Pt4Au3 (R-3m)

The starting structure is that of Pt (Fm-3m), with 3/7 of the Pt replaced by Au in one ordered arrangement.

Method
The geometry is from r2SCAN (VASP, 450 eV cutoff) under symmetry constraints. Values from the machine-learned potential PET-OMat-S follow a separate relaxation.

Computing times, on virtual CPUs of a shared Intel Xeon server
Method | k-points | One run
r2SCAN (VASP) | 15×15×15 | 3.8 min on 8 CPUs
LAK (VASP) | 15×15×15 | 9 min on 8 CPUs
PET-OMat-S | n/a | under 1 s on 1 CPU
One run is the wall time to compute the 7-atom cell from scratch, at fixed geometry with those k-points, plus any analysis of its bands, orbitals and charges, which differs between methods.

The density of states is a broadened average over interpolated bands, and can be 20% or more from the value at the Fermi level itself. The k-mesh alone can make changes of about 3% in the density of states, so its trend here is hardly resolved.

Structure
The crystal is trigonal (R-3m). Its primitive cell in POSCAR format:
Pt4Au3
1.0
1.41 2.4422 0
-1.41 2.4422 0
0 -1.6281 16.4753
Pt Au
4 3
Direct
0.5728 0.5728 0.7183
0.4272 0.4272 0.2817
0.7144 0.7144 0.1431
0.2856 0.2856 0.8569
0.8581 0.8581 0.5744
0.1419 0.1419 0.4256
0 0 0

Properties
Method | Formation energy (eV/atom) | Bulk modulus (GPa) | Density of states within 0.4 eV of E_F (states/eV per atom)
r2SCAN | 0.033 | n/a | 0.93
PET-OMat-S | 0.013 | 190 | n/a

Stability
At 0 K, PET-OMat-S finds no imaginary vibration in a supercell of 28 atoms. In r2SCAN it is unstable against its elements.